Crystal record: MoMnCo2P2 (Pmn21)

This crystal was modelled from WMnCo2P2 (Pmn21; itself made from CoWP by substitution) by replacing W by Mo.

How was it computed?
We optimised the atoms and lattice with plane-wave PBEsol, keeping the symmetry. We then ran r2SCAN on the result. For comparison we relaxed it with the machine-learned potential SevenNet-l3i5.

Computing times, on virtual CPUs of a shared Intel Xeon (Granite Rapids) server
Method | k-points | One run
PBEsol | 10×6×5 | 2.4 min on 8 CPUs
r2SCAN | 10×6×5 | 5.1 min on 4 CPUs
SevenNet-l3i5 | n/a | 1 s on 1 CPU
One run is the wall time to compute the 12-atom cell from scratch, at fixed geometry with those k-points, plus any analysis of its bands, orbitals and charges, which differs between methods.

The formation energy's elemental references include antiferromagnetic fcc Mn and orthorhombic P. Bulk MoMnCo2P2 was computed with parallel spins. At its relaxed geometry under PBEsol, the lower of two antiparallel starts ends about 65 meV per magnetic atom higher, and no other order was tried. The k-mesh alone can make changes of about 3% in the density of states, so its trend here is hardly resolved.

Where are the atoms?
The crystal is orthorhombic (Pmn21). Its primitive cell in fractional coordinates:
a, b, c = 3.54, 5.793, 6.652 Å; α, β, γ = 90°, 90°, 90°
P 0.5 0.5211 0.8762
P 0.5 0.0135 0.6235
P 0 0.9865 0.1235
P 0 0.4789 0.3762
Mn 0.5 0.2804 0.1703
Mn 0 0.7196 0.6703
Co 0.5 0.8903 0.9366
Co 0.5 0.3944 0.562
Co 0 0.6056 0.062
Co 0 0.1097 0.4366
Mo 0.5 0.7756 0.3313
Mo 0 0.2244 0.8313

What is known of its stability?
At 0 K, SevenNet-l3i5 finds no imaginary vibration in a supercell of 24 atoms.

What does the calculation predict?
Property | PBEsol | SevenNet-l3i5 | r2SCAN
Formation energy (eV/atom) | −0.695 | −0.652 | n/a
Spin moment per atom (μB) | 0.52 | n/a | 0.78
Volume per atom (Å³) | 11.37 | 11.70 | n/a
Bulk modulus (GPa) | n/a | 194 | n/a

It has no band gap in PBEsol, and the states at the Fermi level are mainly Co d, Mo d and Mn d.